Cubic CsK3I4 from first principles

CsK3I4 was built from KI (Fm-3m) by replacing 25% of the K by Cs in an ordered pattern.

PBEsol: plane-wave DFT (VASP), gave the structure
HSE06@PBE: hybrid DFT (GPAW), at the PBEsol geometry

Computing times, on virtual CPUs of a shared server
Method | k-points | One run
PBEsol (VASP) | 4×4×4 | not given
r2SCAN+D3(BJ) (GPAW) | 4×4×4 | 4.2 min on 2 CPUs
HSE06@PBE (GPAW) | 2×2×2 | 47 s on 2 CPUs
One run is the wall time to compute the 8-atom cell from scratch, at fixed geometry with those k-points, plus any analysis of its bands, orbitals and charges, which differs between methods.

Spin-orbit coupling is left out of the properties listed below, though the crystal holds I. The formation energy's elemental references include the I2 molecule. The thermal expansion is from quasi-harmonic theory to first order, for the perfect crystal. Against 85 measured crystals, PBEsol's mean coefficient was typically 8% off in insulators and 12% in metals, mostly too low, and one time in ten a quarter off or more. The phonons were computed in supercells, with k-meshes of their own.

Method | Band gap (eV) | Formation energy (eV/atom) | Volume per atom (Å³) | Mean linear thermal expansion coefficient at 300 K (10⁻⁶/K)
PBEsol | 3.66 | −1.618 | 47.19 | 43.2
HSE06@PBE | 4.70 | n/a | n/a | n/a

In PBEsol the gap is direct in this ordered cell; the valence edge is mainly I p. PBE in the program GPAW disagrees on the volume per atom, giving 50.62 Å³.

At 0 K, PBEsol finds a vibration that is very soft or unstable, though PBEsol in the program Quantum ESPRESSO finds no imaginary vibration at the zone centre. Its PBEsol energy of mixing from KI and CsI in the Fm-3m structure is +23 meV/atom.

The crystal is cubic (Pm-3m). Its primitive cell in JSON:
{"lattice_angstrom": [[0.0, 0.0, 7.2274], [0.0, -7.2274, 0.0], [7.2274, 0.0, 0.0]], "species": ["Cs", "K", "K", "K", "I", "I", "I", "I"], "fractional": [[0.0, 0.0, 0.0], [0.0, 0.5, 0.5], [0.5, 0.0, 0.5], [0.5, 0.5, 0.0], [0.5, 0.5, 0.5], [0.5, 0.0, 0.0], [0.0, 0.5, 0.0], [0.0, 0.0, 0.5]]}